Relaxed structures: TiCoGe

In TiCoGe, a fraction x of the Ge atoms was replaced by Si. Every composition used one cell of 9 atoms with 3 of these sites, and the atoms and the lattice relaxed.

Ti3Co3SiGe2 (P-6), spin-polarized, relaxed in PBEsol (VASP):
{"group": "P-6", "cell": {"a": 6.032, "c": 3.726}, "sites": [["Co", "3j", 0.4174, 0.0933, 0], ["Ge", "1c", "1/3", "2/3", 0], ["Ge", "1f", "2/3", "1/3", 0.5], ["Si", "1a", 0, 0, 0], ["Ti", "3k", 0.1006, 0.7732, 0.5]]}

Ti3Co3Si2Ge (P-6), spin-polarized, relaxed in PBEsol (VASP):
{"group": "P-6", "cell": {"a": 6.016, "c": 3.671}, "sites": [["Co", "3j", 0.0085, 0.2438, 0], ["Ge", "1e", "2/3", "1/3", 0], ["Si", "1b", 0, 0, 0.5], ["Si", "1c", "1/3", "2/3", 0], ["Ti", "3k", 0.0056, 0.5724, 0.5]]}
